Relaxed structures: MgLaPd2

In MgLaPd2, every Mg atom was replaced by Cd or In. Each began in the structure of MgLaPd2, and the atoms and the lattice relaxed within its symmetry.

MgLaPd2 (R-3m), relaxed in PBEsol (VASP):
{"group": "R-3m", "cell": {"a": 4.516, "c": 14.307}, "sites": [["La", "3a", 0, 0, 0], ["Mg", "3b", 0, 0, 0.5], ["Pd", "6c", 0, 0, 0.2128]]}

MgLaPd2 (R-3m), relaxed in SCAN (GPAW):
{"group": "R-3m", "cell": {"a": 4.517, "c": 14.685}, "sites": [["La", "3a", 0, 0, 0], ["Mg", "3b", 0, 0, 0.5], ["Pd", "6c", 0, 0, 0.211]]}

MgLaPd2 (R-3m), relaxed in r2SCAN-L (VASP):
{"group": "R-3m", "cell": {"a": 4.546, "c": 14.696}, "sites": [["La", "3a", 0, 0, 0], ["Mg", "3b", 0, 0, 0.5], ["Pd", "6c", 0, 0, 0.2126]]}

InLaPd2 (R-3m), relaxed in PBEsol (VASP):
{"group": "R-3m", "cell": {"a": 4.632, "c": 13.908}, "sites": [["In", "3b", 0, 0, 0.5], ["La", "3a", 0, 0, 0], ["Pd", "6c", 0, 0, 0.2135]]}

InLaPd2 (R-3m), relaxed in SCAN (GPAW):
{"group": "R-3m", "cell": {"a": 4.642, "c": 14.27}, "sites": [["In", "3b", 0, 0, 0.5], ["La", "3a", 0, 0, 0], ["Pd", "6c", 0, 0, 0.2109]]}

InLaPd2 (R-3m), relaxed in r2SCAN-L (VASP):
{"group": "R-3m", "cell": {"a": 4.696, "c": 14.157}, "sites": [["In", "3b", 0, 0, 0.5], ["La", "3a", 0, 0, 0], ["Pd", "6c", 0, 0, 0.2136]]}
